Relaxed structures: NbMo

Films of NbMo were cut with (010) or (100) faces. Each has the bulk's composition, and bare surfaces. Indices refer to the conventional cell of the ordered crystal (Cmmm). On the cubic axes of the simpler crystal in which Nb and Mo aren't told apart, (010) is of the type {110} and (100) is of the type {100}. The in-plane lattice was held at the bulk's, and all atoms relaxed.

The (010) surface of NbMo (Cmmm), 11.5 Å film, relaxed in PBE (VASP):
10
Lattice="3.2273 0 0 0 4.525 0 0 0 22.1965" pbc="T T F"
Nb 0 2.262 6.487
Mo 1.614 0 6.636
Mo 0 0 8.787
Nb 1.614 2.262 8.79
Mo 1.614 0 11.098
Nb 0 2.262 11.098
Mo 0 0 13.41
Nb 1.614 2.262 13.406
Mo 1.614 0 15.561
Nb 0 2.262 15.71

The (100) surface of NbMo (Cmmm), 12.9 Å film, relaxed in PBE (VASP):
16
Lattice="4.525 0 0 0 4.5983 0 0 0 24.2954" pbc="T T F"
Nb 2.262 0 6.538
Mo 0 2.299 6.73
Mo 0 0 8.054
Nb 2.262 2.299 8.091
Nb 2.262 0 9.7
Mo 0 2.299 9.742
Mo 0 0 11.348
Nb 2.262 2.299 11.376
Nb 2.262 0 12.919
Mo 0 2.299 12.947
Mo 0 0 14.553
Nb 2.262 2.299 14.596
Nb 2.262 0 16.205
Mo 0 2.299 16.241
Mo 0 0 17.566
Nb 2.262 2.299 17.757
